Relaxed structures from a DFT study of Sn on Si's site in Si2ON2 (Cmc21)

They can include metastable forms and reference structures, such as a clean host or a free molecule. Learned potentials proposed many of the starting structures, and made any amorphous part.

A periodic cell (N64O32Si63Sn), relaxed in r2SCAN:
160
Lattice="-8.8846 0 9.712 8.8846 0 9.712 -8.8846 11.0019 0" pbc="T T T"
N -6.329 7.497 0.739
Si -2.956 1.939 2.443
Si -1.578 4.669 2.413
Si -6.003 7.401 2.426
Si -7.325 10.132 2.462
O -4.433 7.09 2.701
O -8.912 9.891 2.746
N -1.991 0.704 3.169
N 1.965 0.678 3.15
N -2.524 3.447 3.172
N -6.949 6.177 3.175
N -6.392 8.9 3.2
Si -1.586 0.843 4.835
Si 1.568 0.826 4.827
Si -6.011 3.594 4.814
Si -2.876 3.598 4.848
Si -1.571 6.342 4.843
Si -11.763 9.09 4.85
Si -7.318 6.323 4.851
Si -6.014 9.064 4.864
O -0.006 1.152 5.057
O -4.446 3.939 5.087
O -8.886 6.66 5.1
O -4.446 9.406 5.111
N -6.349 2.069 5.532
N -2.49 2.091 5.601
N 2.484 2.066 5.596
N -6.955 4.807 5.6
N -1.943 4.835 5.598
N -6.385 7.555 5.612
N -2.5 7.578 5.605
N -10.844 10.338 5.602
N -6.951 10.317 5.591
Si -5.981 1.94 7.198
Si -2.849 1.94 7.274
Si 2.844 1.918 7.269
Si -7.325 4.657 7.275
Si -1.57 4.69 7.27
Si 1.564 4.675 7.268
Si -11.756 7.43 7.281
Si -6.02 7.412 7.283
Si -2.875 7.428 7.278
Si -10.468 10.182 7.275
Si -7.325 10.171 7.266
Si -1.59 10.186 7.291
O -4.423 1.624 7.506
O 4.417 1.599 7.509
O -8.898 4.329 7.527
O -0.004 4.36 7.516
O -4.446 7.093 7.529
O -8.896 9.844 7.509
N -6.953 0.68 7.789
N -1.944 0.69 8.034
N 1.919 0.679 8.025
N -6.387 3.414 8.033
N -2.467 3.439 8.033
N 2.468 3.423 8.022
N -10.833 6.186 8.037
N -6.956 6.171 8.029
N -1.942 6.194 8.034
N 1.942 6.176 8.024
N -11.394 8.942 8.032
N -6.394 8.931 8.019
N -2.51 8.938 8.037
Si -1.59 0.838 9.711
Si 1.556 0.827 9.7
Sn -7.417 0.899 9.687
Si 7.133 0.883 9.739
Si -5.935 3.647 9.696
Si -2.833 3.612 9.702
Si 2.824 3.586 9.696
Si 5.925 3.611 9.707
Si -10.477 6.331 9.712
Si -7.33 6.329 9.701
Si 1.565 6.317 9.696
Si -1.558 6.35 9.706
Si -14.912 9.015 9.695
Si -11.777 9.091 9.703
Si -6.026 9.079 9.693
Si -2.882 9.082 9.71
O 4.37 4.023 9.921
O -4.381 4.067 9.88
O 0.008 6.715 9.939
O -13.353 9.42 9.93
O -4.455 9.407 9.949
O -0.015 1.16 9.959
O -8.902 6.646 9.961
O -9.186 1.485 10.123
N 2.502 2.063 10.448
N 1.858 4.795 10.445
N -6.395 7.568 10.442
N -6.958 10.315 10.444
N -2.524 2.086 10.468
N 6.114 2.067 10.455
N -6.166 2.178 10.528
N -10.857 4.814 10.457
N -6.932 4.829 10.453
N -1.889 4.832 10.463
N -11.4 7.582 10.463
N -2.501 7.577 10.463
N -15.907 10.129 10.509
N -10.856 10.332 10.465
N -1.961 10.332 10.465
Si 2.83 1.923 12.132
Si -7.313 4.664 12.125
Si -1.57 4.693 12.146
Si 1.546 4.677 12.128
Si -11.753 7.429 12.141
Si -6.019 7.412 12.112
Si -2.877 7.433 12.135
Si -10.459 10.178 12.133
Si -7.329 10.164 12.116
Si -1.595 10.197 12.143
Si -5.944 1.947 12.191
Si -2.847 1.937 12.157
O -8.888 4.335 12.36
O -0.013 4.351 12.426
O -4.447 7.084 12.365
O -8.895 9.809 12.357
O -4.395 1.593 12.511
O 4.38 1.593 12.481
N -6.376 8.929 12.85
N -1.902 0.696 12.888
N 1.885 0.684 12.86
N -6.379 3.448 12.915
N 2.487 3.447 12.861
N -2.501 3.457 12.895
N -10.814 6.188 12.879
N -6.954 6.181 12.873
N -1.946 6.201 12.896
N -11.398 8.947 12.891
N -2.516 8.944 12.887
Si 1.563 0.823 14.542
Si -7.317 6.328 14.547
Si -6.013 9.059 14.52
Si -1.564 0.838 14.571
Si -6.019 3.587 14.58
Si -2.875 3.59 14.569
Si -1.576 6.34 14.571
Si -11.758 9.089 14.567
O 0.003 1.171 14.836
O -4.446 3.908 14.833
O -8.884 6.667 14.806
O -4.453 9.408 14.8
N -6.983 10.274 15.236
N -2.5 2.078 15.319
N -6.953 4.824 15.312
N -1.951 4.831 15.325
N -6.374 7.556 15.293
N -2.498 7.584 15.321
N -10.834 10.332 15.324
Si -7.326 10.133 16.908
Si -2.898 1.935 16.984
Si -1.586 4.671 16.999
Si -6.015 7.41 16.969
O -4.443 7.096 17.227
O -8.897 9.861 17.242
N -6.406 8.915 17.724
N -1.996 0.686 17.759
N -2.537 3.443 17.753

A periodic cell (N64O32Si63Sn, charge -2), relaxed in r2SCAN:
160
Lattice="-8.8846 0 9.712 8.8846 0 9.712 -8.8846 11.0019 0" pbc="T T T"
Si -2.893 3.579 0.021
N -6.355 7.551 0.746
O -0.474 0.749 1.617
Si -1.57 4.681 2.433
Si -6.002 7.44 2.425
Si -7.344 10.16 2.437
Si -10.28 10.373 2.37
Si -2.901 1.933 2.468
O -4.434 7.079 2.694
O -8.849 9.72 2.919
N 1.99 0.664 3.203
N -2.488 3.453 3.207
N -6.944 6.201 3.179
N -6.336 8.942 3.186
N -2.191 0.64 3.326
Si 1.554 0.82 4.845
Si -6.001 3.594 4.833
Si -11.719 9.118 4.81
Si -1.622 0.831 4.89
Si -2.856 3.601 4.875
Si -7.312 6.336 4.854
Si -1.556 6.346 4.861
Si -6.01 9.085 4.857
O -0.024 1.141 5.065
O -4.432 3.945 5.091
O -8.882 6.65 5.116
O -4.44 9.411 5.144
N -6.33 2.074 5.555
N 2.474 2.066 5.622
N -6.938 4.822 5.604
N -1.931 4.845 5.625
N -6.382 7.569 5.612
N -2.488 7.577 5.616
N -6.952 10.316 5.62
N -2.468 2.119 5.661
N -10.844 10.334 5.67
Si -5.983 1.913 7.243
Si 2.865 1.922 7.287
Si -2.839 1.956 7.316
Si -7.31 4.664 7.279
Si -1.558 4.694 7.296
Si 1.581 4.682 7.282
Si -11.753 7.446 7.284
Si -6.018 7.421 7.283
Si -2.868 7.431 7.288
Si -10.471 10.183 7.321
Si -7.326 10.176 7.286
Si -1.578 10.203 7.339
O 4.436 1.613 7.532
O -4.406 1.664 7.534
O -8.889 4.357 7.525
O 0.011 4.361 7.53
O -4.444 7.091 7.524
O -8.894 9.856 7.565
N -6.866 0.646 7.845
N 1.929 0.686 8.045
N -6.388 3.422 8.034
N 2.493 3.435 8.037
N -10.833 6.2 8.049
N -6.949 6.179 8.034
N -1.938 6.196 8.049
N 1.95 6.186 8.033
N -6.407 8.927 8.034
N -2.516 8.93 8.039
N -1.942 0.697 8.073
N -2.457 3.455 8.071
N -11.399 8.944 8.07
Sn -7.857 1.05 9.648
Si -1.591 0.839 9.745
Si 1.555 0.831 9.716
Si -5.986 3.59 9.716
Si -2.854 3.604 9.733
Si 2.854 3.592 9.71
Si -10.477 6.346 9.724
Si -7.326 6.331 9.707
Si -1.571 6.342 9.726
Si 1.577 6.343 9.707
Si -14.962 9.113 9.719
Si -11.798 9.098 9.734
Si -6.047 9.075 9.706
Si -2.906 9.06 9.715
Si 7.398 0.827 9.889
O -4.418 3.979 9.929
O -4.484 9.377 9.938
O -0.015 1.155 9.985
O 4.418 3.946 9.955
O -8.898 6.662 9.957
O 0.005 6.678 9.95
O -13.367 9.426 9.96
N -2.007 10.26 10.446
N -6.322 2.138 10.513
N -2.507 2.09 10.498
N 2.473 2.082 10.457
N 6.325 2.086 10.491
N -10.847 4.836 10.478
N -6.936 4.834 10.457
N -1.918 4.828 10.487
N 1.913 4.823 10.459
N -2.525 7.549 10.462
N -11.396 7.59 10.487
N -6.403 7.567 10.461
N -15.949 10.242 10.484
N -10.861 10.335 10.498
N -6.968 10.319 10.462
Si 2.83 1.947 12.133
Si -7.296 4.667 12.133
Si 1.557 4.7 12.135
Si -5.992 7.423 12.126
Si -7.322 10.177 12.141
Si -6.003 1.921 12.152
Si -2.863 1.94 12.176
Si -1.579 4.702 12.165
Si -11.756 7.434 12.162
Si -2.836 7.499 12.157
Si -10.468 10.187 12.165
O -4.424 1.623 12.447
O 4.393 1.679 12.384
O -8.877 4.368 12.373
O -0.007 4.37 12.408
O -4.421 7.13 12.386
O -8.895 9.842 12.386
N -1.929 0.698 12.926
N 1.915 0.696 12.88
N -6.388 3.437 12.921
N -2.49 3.451 12.925
N 2.476 3.461 12.881
N -10.812 6.199 12.901
N -6.92 6.18 12.886
N -1.944 6.209 12.908
N -11.393 8.947 12.922
N -6.378 8.933 12.864
N -2.432 8.991 12.873
Si -5.99 9.069 14.533
Si -1.558 0.842 14.606
Si 1.587 0.824 14.569
Si -6.02 3.571 14.583
Si -2.868 3.583 14.601
Si -7.292 6.332 14.558
Si -1.576 6.355 14.579
Si -11.75 9.1 14.602
O 0.017 1.171 14.831
O -4.446 3.892 14.841
O -8.865 6.667 14.807
O -4.426 9.405 14.785
N -6.967 10.273 15.246
N -6.937 4.826 15.325
N -1.957 4.843 15.341
N -6.358 7.562 15.307
N -2.483 7.604 15.331
N -2.483 2.082 15.363
N -10.826 10.338 15.356
Si -7.297 10.164 16.939
Si -1.583 4.684 17.013
Si -6.007 7.431 16.991
Si -2.854 1.909 17.05
O -4.436 7.095 17.233
O -8.88 9.857 17.228
N -6.397 8.921 17.737
N -1.965 0.68 17.826
N -2.507 3.447 17.773

A periodic cell (N64O32Si63Sn, charge -4), relaxed in r2SCAN:
160
Lattice="-8.8846 0 9.712 8.8846 0 9.712 -8.8846 11.0019 0" pbc="T T T"
N -6.332 7.542 0.733
O -1.03 1.078 1.919
Si -2.677 1.779 2.385
Si -1.545 4.615 2.416
Si -6.03 7.474 2.417
Si -7.375 10.209 2.371
Si -10.424 10.357 2.463
O -4.46 7.109 2.721
O -8.902 9.869 2.876
N 1.942 0.702 3.185
N -2.322 3.319 3.205
N -6.968 6.221 3.162
N -6.402 8.959 3.193
N -2.5 0.419 3.513
Si 1.489 0.836 4.813
Si -2.808 3.513 4.833
Si -5.951 3.626 4.81
Si -7.315 6.359 4.838
Si -11.732 9.077 4.837
Si -6.039 9.115 4.841
Si -1.706 0.737 4.938
Si -1.582 6.29 4.858
Si -2.871 9.06 4.872
O -0.103 1.101 5.029
O -4.37 3.946 4.999
O -8.896 6.632 5.096
O -4.447 9.397 5.11
N -6.308 2.127 5.556
N 2.382 2.094 5.616
N -1.92 4.781 5.621
N -6.866 4.872 5.583
N -2.516 7.531 5.612
N -6.414 7.609 5.613
N -6.965 10.351 5.624
N -2.498 2.061 5.704
N -10.823 10.237 5.739
Si -2.884 1.896 7.345
Si -6.006 1.962 7.263
Si 2.82 1.954 7.268
Si -1.579 4.641 7.294
Si -7.252 4.714 7.257
Si 1.567 4.717 7.281
Si -11.774 7.406 7.298
Si -2.877 7.395 7.29
Si -6.026 7.457 7.276
Si -7.321 10.203 7.292
Si -1.59 10.169 7.313
O -8.851 4.441 7.384
Si -10.457 10.126 7.373
O 4.391 1.648 7.467
O 0.001 4.362 7.534
O -4.46 7.087 7.51
O -4.45 1.554 7.568
O -8.872 9.84 7.624
N -7.105 0.846 7.851
N 1.909 0.715 8.05
N 2.463 3.462 8.03
N -6.205 3.553 7.967
N -1.967 6.142 8.049
N -6.964 6.239 8.033
N 1.92 6.227 8.032
N -2.501 8.883 8.04
N -6.371 8.972 8.033
N -1.953 0.649 8.1
N 6.839 0.614 8.05
N -2.468 3.399 8.082
N -10.86 6.152 8.051
N -11.376 8.883 8.105
Sn -8.287 1.944 9.32
Si 1.57 0.864 9.728
Si 5.95 3.539 9.686
Si -5.958 3.606 9.713
Si -2.845 3.57 9.746
Si 2.85 3.621 9.698
Si -10.49 6.283 9.726
Si -1.573 6.306 9.723
Si -7.32 6.356 9.711
Si 1.571 6.363 9.715
Si -2.871 9.032 9.724
Si -6.024 9.106 9.712
Si -1.585 0.803 9.763
Si -11.8 9.048 9.758
Si -14.986 9.166 9.757
Si 7.387 0.789 9.886
O 4.399 4.048 9.875
O -0.01 6.685 9.944
O -4.454 9.363 9.943
O -0.011 1.151 10.004
O -4.379 3.999 9.961
O -8.91 6.623 9.953
O -13.352 9.403 9.98
N 6.144 2.013 10.337
N -2.516 2.047 10.503
N 2.499 2.109 10.454
N -6.312 2.154 10.468
N -10.862 4.776 10.471
N -1.871 4.779 10.482
N 1.88 4.828 10.452
N -6.838 4.906 10.469
N -11.407 7.53 10.497
N -2.546 7.497 10.459
N -6.437 7.622 10.476
N -15.966 10.243 10.48
N -1.984 10.214 10.495
N -10.829 10.284 10.501
N -6.928 10.358 10.472
Si -6.037 1.921 12.087
Si 2.944 1.975 12.127
Si -7.25 4.702 12.12
Si 1.559 4.702 12.135
Si -6.005 7.457 12.138
Si -2.899 1.897 12.175
Si -1.572 4.652 12.167
Si -11.77 7.382 12.167
Si -2.846 7.438 12.154
Si -10.446 10.152 12.169
Si -7.28 10.221 12.155
O 4.501 1.785 12.339
O -8.833 4.427 12.322
O 0 4.343 12.435
O -4.439 7.112 12.368
O -8.858 9.876 12.395
O -4.456 1.592 12.452
N -1.948 0.658 12.913
N 1.99 0.729 12.887
N -2.504 3.411 12.913
N -6.38 3.453 12.905
N 2.506 3.485 12.866
N -10.856 6.122 12.905
N -1.966 6.15 12.903
N -6.92 6.218 12.903
N -11.358 8.893 12.915
N -2.42 8.885 12.913
N -6.363 8.967 12.895
Si -1.554 0.809 14.589
Si 1.619 0.868 14.579
Si -2.887 3.546 14.589
Si -6.05 3.575 14.566
Si -1.593 6.319 14.572
Si -7.308 6.358 14.567
Si -6.007 9.111 14.581
O 0.022 1.172 14.774
O -4.466 3.851 14.843
O -8.896 6.652 14.79
O -4.429 9.371 14.829
N -2.496 2.041 15.332
N -1.973 4.808 15.316
N -6.94 4.851 15.324
N -2.511 7.546 15.343
N -6.409 7.603 15.331
N -10.811 10.288 15.317
N -6.932 10.345 15.312
Si -2.88 1.874 17.024
Si -1.571 4.656 16.983
Si -6.04 7.5 17.015
Si -7.342 10.276 17.031
O -4.471 7.116 17.243
O -8.9 9.814 17.193
N -2.506 3.426 17.72
N -6.382 9.008 17.751

A periodic cell (N64O32Si63Sn, charge -3, atomic moments summing to 0.5 μB), relaxed in r2SCAN:
160
Lattice="-8.8846 0 9.712 8.8846 0 9.712 -8.8846 11.0019 0" pbc="T T T"
N -6.397 7.606 0.745
O -1.027 1.083 1.86
Si -2.701 1.804 2.385
Si -1.558 4.629 2.423
Si -6.047 7.486 2.421
Si -7.381 10.231 2.401
Si -10.448 10.356 2.453
O -4.478 7.126 2.706
O -8.913 9.883 2.851
N 1.944 0.725 3.186
N -2.351 3.337 3.203
N -6.969 6.229 3.174
N -6.408 8.985 3.181
N -2.477 0.448 3.496
Si 1.49 0.852 4.826
Si -2.826 3.527 4.839
Si -5.972 3.619 4.818
Si -11.732 9.085 4.842
Si -6.049 9.122 4.845
Si -1.704 0.755 4.935
Si -1.591 6.304 4.859
Si -7.321 6.354 4.851
Si -2.883 9.073 4.878
O -0.1 1.118 5.02
O -4.393 3.942 5.023
O -8.897 6.642 5.116
O -4.461 9.409 5.108
N -6.326 2.114 5.561
N 2.395 2.101 5.621
N -1.935 4.796 5.621
N -6.903 4.854 5.603
N -2.525 7.544 5.613
N -6.415 7.607 5.608
N -6.98 10.356 5.621
N -2.497 2.075 5.702
N -10.83 10.256 5.734
Si -6.012 1.944 7.258
Si -2.877 1.917 7.345
Si 2.82 1.954 7.277
Si -7.293 4.689 7.278
Si -1.583 4.656 7.293
Si 1.56 4.719 7.284
Si -11.777 7.418 7.302
Si -6.041 7.45 7.277
Si -2.89 7.404 7.29
Si -7.34 10.204 7.293
Si -1.598 10.176 7.321
Si -10.475 10.141 7.374
O 4.391 1.633 7.479
O -8.877 4.368 7.493
O -0.004 4.372 7.534
O -4.473 7.094 7.517
O -4.447 1.607 7.566
O -8.892 9.848 7.623
N -7.016 0.744 7.837
N 1.897 0.718 8.048
N -6.323 3.483 8.025
N 2.462 3.467 8.033
N -6.977 6.218 8.032
N -1.977 6.155 8.05
N 1.917 6.228 8.038
N -2.514 8.896 8.044
N -6.402 8.961 8.029
N 6.863 0.641 8.071
N -1.967 0.662 8.104
N -2.461 3.412 8.088
N -10.854 6.171 8.056
N -11.406 8.903 8.107
Sn -8.015 1.35 9.583
Si 1.552 0.866 9.726
Si -5.939 3.612 9.726
Si -2.844 3.59 9.748
Si 2.837 3.635 9.702
Si 5.929 3.571 9.689
Si -10.497 6.305 9.733
Si -7.337 6.342 9.711
Si -1.588 6.316 9.723
Si 1.551 6.383 9.715
Si -2.902 9.03 9.723
Si -6.049 9.097 9.705
Si -15.011 9.196 9.738
Si -1.604 0.817 9.768
Si -11.829 9.071 9.762
Si 7.305 0.803 9.871
O -4.378 4.062 9.926
O 4.384 4.071 9.896
O -0.027 6.707 9.94
O -4.48 9.371 9.931
O -0.028 1.157 10.007
O -8.919 6.64 9.968
O -13.39 9.439 9.984
N 6.127 2.041 10.334
N -6.168 2.143 10.503
N -2.536 2.064 10.514
N 2.48 2.119 10.451
N -10.86 4.787 10.472
N -1.872 4.793 10.491
N -6.897 4.862 10.462
N 1.88 4.856 10.458
N -11.431 7.549 10.495
N -2.561 7.505 10.464
N -6.432 7.598 10.464
N -2.029 10.227 10.491
N -15.995 10.341 10.466
N -10.857 10.3 10.509
N -6.95 10.353 10.463
Si -5.977 1.943 12.144
Si 2.927 1.979 12.121
Si -7.272 4.696 12.13
Si 1.557 4.712 12.139
Si -6.006 7.447 12.128
Si -7.292 10.214 12.145
Si -2.878 1.912 12.196
Si -1.568 4.669 12.175
Si -11.783 7.399 12.168
Si -2.853 7.444 12.161
Si -10.451 10.159 12.172
O 4.485 1.778 12.331
O -8.85 4.417 12.351
O 0.001 4.354 12.439
O -4.442 7.108 12.381
O -8.866 9.862 12.391
O -4.423 1.59 12.54
N -1.925 0.67 12.919
N 1.973 0.73 12.874
N -2.494 3.427 12.927
N -6.367 3.468 12.918
N 2.497 3.488 12.871
N -10.867 6.139 12.904
N -6.933 6.216 12.894
N -1.962 6.166 12.913
N -11.373 8.908 12.921
N -2.428 8.9 12.912
N -6.362 8.96 12.873
Si -1.555 0.818 14.599
Si 1.609 0.861 14.56
Si -6.04 3.592 14.584
Si -2.879 3.561 14.602
Si -1.591 6.33 14.583
Si -7.318 6.359 14.561
Si -6 9.095 14.551
O 0.021 1.165 14.798
O -8.902 6.662 14.791
O -4.432 9.379 14.822
O -4.457 3.872 14.858
N -2.49 2.054 15.345
N -1.953 4.815 15.331
N -6.944 4.858 15.328
N -6.406 7.598 15.324
N -2.513 7.558 15.348
N -10.834 10.306 15.335
N -6.949 10.32 15.263
Si -2.888 1.892 17.031
Si -1.582 4.663 17.004
Si -6.038 7.481 17.007
Si -7.337 10.218 16.955
O -4.471 7.111 17.246
O -8.904 9.822 17.182
N -2.533 3.442 17.728
N -6.404 8.988 17.745

A periodic cell (N64O32Si63Sn, charge -1, atomic moments summing to 0.7 μB), relaxed in r2SCAN:
160
Lattice="-8.8846 0 9.712 8.8846 0 9.712 -8.8846 11.0019 0" pbc="T T T"
N -6.341 7.503 0.737
O -0.468 1.398 0.975
Si -1.583 4.658 2.433
Si -6.021 7.406 2.421
Si -7.347 10.145 2.415
Si -2.986 1.931 2.471
O -4.448 7.094 2.711
O -8.928 9.881 2.758
N -2.06 0.674 3.215
N 1.969 0.652 3.167
N -2.523 3.435 3.191
N -6.955 6.167 3.175
N -6.416 8.901 3.188
Si 1.568 0.796 4.827
Si -6.01 3.568 4.816
Si -1.592 0.83 4.851
Si -2.869 3.594 4.866
Si -7.316 6.3 4.853
Si -1.57 6.339 4.86
Si -11.765 9.079 4.872
Si -6.026 9.052 4.85
Si -2.875 9.095 4.888
O -0.007 1.119 5.059
O -4.445 3.927 5.085
O -8.884 6.639 5.114
O -4.456 9.393 5.116
N -6.325 2.04 5.527
N 2.487 2.032 5.607
N -2.449 2.103 5.624
N -6.957 4.782 5.598
N -1.951 4.838 5.622
N -6.378 7.533 5.605
N -2.487 7.582 5.627
N -10.858 10.332 5.632
N -6.96 10.29 5.603
Si -5.935 1.895 7.2
Si 2.857 1.887 7.277
Si -2.797 1.951 7.293
Si -7.316 4.622 7.276
Si 1.574 4.646 7.27
Si -1.56 4.694 7.29
Si -11.754 7.42 7.302
Si -6.019 7.391 7.279
Si -2.863 7.433 7.298
Si -7.331 10.145 7.272
Si -10.472 10.172 7.298
Si -1.561 10.202 7.344
O 4.432 1.574 7.522
O -4.362 1.685 7.501
O -8.897 4.321 7.534
O 0.004 4.351 7.515
O -4.438 7.103 7.536
O -8.902 9.822 7.524
N -6.72 0.561 7.791
N 1.928 0.65 8.036
N -6.379 3.381 8.017
N 2.466 3.389 8.03
N -6.946 6.143 8.025
N 1.954 6.139 8.03
N -6.415 8.899 8.026
N -1.917 0.686 8.057
N -2.427 3.44 8.066
N -10.828 6.182 8.06
N -1.939 6.193 8.054
N -11.404 8.935 8.057
N -2.49 8.938 8.063
Sn -7.687 0.993 9.58
Si -1.579 0.83 9.737
Si 1.569 0.804 9.71
Si -5.955 3.575 9.697
Si -2.839 3.598 9.723
Si 2.814 3.577 9.704
Si 5.889 3.609 9.731
Si -10.481 6.318 9.735
Si -7.328 6.287 9.698
Si -1.564 6.339 9.729
Si 1.566 6.311 9.699
Si -6.048 9.044 9.697
Si -14.952 9.056 9.702
Si -11.796 9.084 9.728
Si -2.902 9.059 9.729
Si 7.114 0.885 9.866
O -4.396 4.009 9.889
O 4.344 4.077 9.914
O 0.004 6.7 9.946
O -13.368 9.405 9.944
O -4.48 9.367 9.935
O 0 1.144 9.983
O -8.9 6.616 9.969
N -6.939 4.789 10.45
N 1.836 4.779 10.449
N -6.402 7.531 10.443
N 2.516 2.045 10.457
N -6.22 2.115 10.5
N -2.502 2.08 10.493
N 5.994 2.059 10.468
N -10.874 4.802 10.482
N -1.909 4.826 10.492
N -11.401 7.574 10.487
N -2.511 7.558 10.484
N -15.938 10.19 10.473
N -10.862 10.326 10.488
N -6.968 10.288 10.453
N -2.039 10.306 10.508
Si -5.974 1.903 12.145
Si 2.816 1.911 12.149
Si -7.312 4.628 12.124
Si 1.531 4.669 12.133
Si -6.021 7.381 12.11
Si -7.333 10.139 12.127
Si -2.859 1.92 12.173
Si -1.585 4.677 12.171
Si -11.764 7.425 12.164
Si -2.88 7.418 12.158
Si -10.466 10.168 12.157
Si -1.609 10.191 12.166
O -8.894 4.34 12.377
O -0.025 4.339 12.443
O -4.45 7.06 12.376
O -8.901 9.788 12.369
O -4.41 1.575 12.481
O 4.354 1.599 12.55
N -6.376 8.897 12.848
N -1.908 0.685 12.92
N 1.874 0.663 12.862
N -6.385 3.409 12.91
N -2.507 3.436 12.925
N 2.467 3.437 12.865
N -6.949 6.148 12.874
N -10.825 6.182 12.9
N -1.953 6.184 12.921
N -11.398 8.94 12.922
N -2.519 8.923 12.915
Si -7.31 6.291 14.548
Si -6.017 9.021 14.521
Si -1.554 0.831 14.603
Si 1.576 0.79 14.556
Si -6.021 3.544 14.572
Si -2.875 3.572 14.601
Si -1.577 6.328 14.593
O -4.451 3.873 14.847
O -8.876 6.645 14.809
O -4.46 9.381 14.814
O 0.017 1.155 14.854
N -7.008 10.221 15.211
N -6.951 4.786 15.312
N -6.359 7.513 15.294
N -2.488 7.577 15.346
N -2.476 2.072 15.364
N -1.96 4.823 15.352
N -10.844 10.34 15.374
Si -7.273 10.113 16.909
Si -2.875 1.92 17.036
Si -1.587 4.664 17.027
Si -6.008 7.376 16.979
O -4.435 7.061 17.234
O -8.864 9.889 17.236
N -6.412 8.86 17.726
N -1.951 0.703 17.846
N -2.543 3.442 17.783

A periodic cell (N32O16Si31Sn, charge -4), relaxed in r2SCAN:
80
Lattice="8.8846 -5.5009 0 -8.8846 -5.5009 0 0 -5.5009 -9.712" pbc="T T T"
Si -2.836 -13.068 -9.685
Si -1.614 -10.249 -9.698
Si 2.824 -7.301 -9.704
O -4.406 -12.689 -9.517
O 4.487 -12.518 -9.544
Si 7.612 -10.356 -9.499
O -0.035 -9.891 -9.5
N 2.573 -14.325 -8.986
N -7.026 -11.683 -9.037
N 2.011 -11.591 -8.995
N -2.57 -9.031 -8.964
N 2.486 -8.888 -9.02
N -1.943 -11.766 -8.948
N 6.454 -9.054 -8.91
N -1.915 -6.37 -8.937
O -0.284 -5.018 -7.923
Si 1.307 -6.101 -7.483
Si -6.018 -9.036 -7.364
Si -1.548 -11.882 -7.284
Si 1.633 -11.756 -7.326
Si 5.99 -9.152 -7.269
Si -2.878 -9.088 -7.264
Si 2.816 -8.919 -7.334
Si -1.392 -6.266 -7.281
O 0.05 -12.114 -7.088
O 4.387 -9.296 -7.087
O -4.451 -9.391 -6.992
O 0.029 -6.939 -6.728
N 2.54 -12.993 -6.557
N -6.944 -10.223 -6.552
N 1.931 -10.227 -6.577
N 2.511 -7.408 -6.629
N -2.416 -13.148 -6.511
N -1.965 -10.379 -6.531
N -2.462 -7.606 -6.533
N 6.644 -10.463 -6.395
Si 2.886 -7.316 -4.999
Si -1.567 -10.205 -4.86
Si 1.597 -10.095 -4.892
Si -2.864 -7.474 -4.889
Si 6.043 -7.455 -4.861
Si -6.028 -7.366 -4.887
Si 1.546 -4.613 -4.923
Si -1.651 -4.743 -4.843
O 4.483 -7.054 -4.677
O -0.062 -4.394 -4.672
O 0.001 -9.833 -4.65
O -4.438 -7.144 -4.607
N 2.536 -8.82 -4.213
N 2.016 -6.081 -4.151
N -1.903 -11.732 -4.114
N 1.971 -11.608 -4.143
N -2.5 -8.982 -4.094
N 6.373 -8.964 -4.076
N -6.476 -8.847 -4.12
N -1.981 -6.243 -4.059
Si 2.868 -8.987 -2.525
Si 1.648 -6.23 -2.493
Si 2.841 -3.451 -2.455
Si -2.859 -9.174 -2.404
Si -1.558 -6.394 -2.418
Si 7.305 -6.358 -2.411
Si -7.321 -6.186 -2.427
Si -2.883 -3.635 -2.419
O 0.01 -12.176 -2.254
O 0.056 -6.544 -2.316
O 4.417 -9.433 -2.233
O -4.478 -9.333 -2.246
N 1.779 -10.103 -1.917
N 2.666 -7.419 -1.78
N 6.431 -7.663 -1.671
N -6.347 -7.436 -1.718
N -1.995 -4.902 -1.655
N 1.917 -4.711 -1.714
N -2.053 -10.439 -1.645
N -2.414 -7.666 -1.65
Sn 0.635 -9.014 -0.448
Si 2.912 -7.373 -0.032
Si 1.574 -4.609 -0.029
Si -2.865 -1.988 -0.002
